Monoclinic Bi2Y2O3S3 from first principles

This crystal was derived from La2Y2O3S3 (Pm; itself made from La2O3 by substitution) by replacing La by Bi.

Method
The geometry is from PBE (VASP, 520 eV cutoff) under symmetry constraints. Single-point runs followed with the hybrid HSE06@PBE (GPAW). Values from the machine-learned potential SevenNet-l3i5 follow a separate relaxation.

Computing times, on virtual CPUs of a shared server
Method | k-points | One run
PBE (VASP) | 4×6×3 | not given
r2SCAN (GPAW) | 4×6×3 | 22 min on 8 CPUs
HSE06@PBE (GPAW) | 2×4×2 | 3.5 min on 4 CPUs
SevenNet-l3i5 | n/a | under 1 s on 1 CPU
One run is the wall time to compute the 10-atom cell from scratch, at fixed geometry with those k-points, plus any analysis of its bands, orbitals and charges, which differs between methods.

The HSE06@PBE k-mesh misses a band edge, which was reached by a step of 0.10 eV along the PBE bands. Spin-orbit coupling is left out of the properties listed below, though the crystal holds Bi. The formation energy's elemental references include the S8 molecule. In PBE, the conduction edge lies off the points of symmetry and was only roughly located, which at times puts the electron mass 10% or more off.

Structure
The crystal is monoclinic, Pm (No. 6), with a = 6.845 Å, b = 3.938 Å, c = 7.654 Å, β = 96.0°. Its sites are O 1b (0.592, 1/2, 0.250), 1a (0.356, 0, 0.333), 1a (0.655, 0, 0.628); S 1a (0.936, 0, 0.007), 1b (0.408, 1/2, 0.865), 1b (0.003, 1/2, 0.492); Y 1a (0.704, 0, 0.332), 1b (0.777, 1/2, 0.775); Bi 1b (0.264, 1/2, 0.191), 1a (0.306, 0, 0.627).

Stability
At 0 K, SevenNet-l3i5 finds no imaginary vibration in a supercell of 40 atoms.

Properties
Property | Method and value
Band gap (eV) | PBE gives 1.92, HSE06@PBE gives 2.62
Formation energy (eV/atom) | PBE gives −1.778, SevenNet-l3i5 gives −1.769
Volume per atom (Å³) | PBE gives 20.52, SevenNet-l3i5 gives 20.63
Bulk modulus (GPa) | SevenNet-l3i5 gives 65
Harmonic-mean electron mass (m_e) | PBE gives 0.703

In PBE the gap is indirect.